Crystal record: MgGa2Te4 (I-4)

The starting structure is a calculated one, made by putting other elements into a structure from the Materials Project or the Crystallography Open Database and relaxing it with the learned potential PET-OMat.

How was it computed?
Structure relaxed by PBEsol in our DFT code. Also run on that structure: the hybrid HSE06 (VASP). Relaxed separately: the machine-learned potential SevenNet-0 and r2SCAN (our DFT code).

Computing times, on virtual CPUs of a shared AMD EPYC server
Method | k-points | One run
PBEsol (our DFT code) | 6×6×6 | 43 s on 1 CPU
r2SCAN (our DFT code) | 6×6×6 | 40 s on 1 CPU
MS1 (VASP) | 6×6×6 | not given
HSE06 (VASP) | 3×3×3 | not given
RS-DDH (VASP) | 3×3×3 | not given
SevenNet-0 | n/a | under 1 s on 1 CPU
One run is the wall time to compute the 7-atom cell from scratch, at fixed geometry with those k-points, plus any analysis of its bands, orbitals and charges, which differs between methods. One run of RS-DDH (VASP) leaves out the run for its permittivity.

Spin-orbit coupling is left out of the properties listed below, though the crystal holds Te.

Where are the atoms?
The crystal is tetragonal (I-4). Its primitive cell in POSCAR format:
MgGa2Te4
1.0
-3.0596 3.0596 5.8755
3.0596 -3.0596 5.8755
3.0596 3.0596 -5.8755
Mg Ga Te
1 2 4
Direct
0 0 0
0.5 0.5 0
0.25 0.75 0.5
0.4158 0.8915 0.0297
0.1085 0.1382 0.5243
0.8618 0.3861 0.9703
0.6139 0.5842 0.4757

Mg has 4 Te at 2.80 Å; Ga has 4 Te at 2.63 to 2.64 Å.

What does the calculation predict?
Property | Method and value
Band gap (eV) | PBEsol gives 1.31, HSE06 gives 2.06, r2SCAN gives 1.85
Formation energy (eV/atom) | PBEsol gives −0.437, SevenNet-0 gives −0.516, r2SCAN gives −0.599
Volume per atom (Å³) | PBEsol gives 31.43, SevenNet-0 gives 33.19, r2SCAN gives 32.67
Mean static permittivity | PBEsol gives 12.0, r2SCAN gives 10.2
Bulk modulus (GPa) | PBEsol gives 29, SevenNet-0 gives 22, r2SCAN gives 30
Harmonic-mean electron mass (m_e) | r2SCAN gives 0.431
Harmonic-mean hole mass (m_e) | r2SCAN gives 0.34

In PBEsol the gap is indirect; the valence edge is mainly Te p; the conduction edge is mainly Te p and Ga s.

What is known of its stability?
At 0 K, PBEsol finds no imaginary vibration at the zone centre.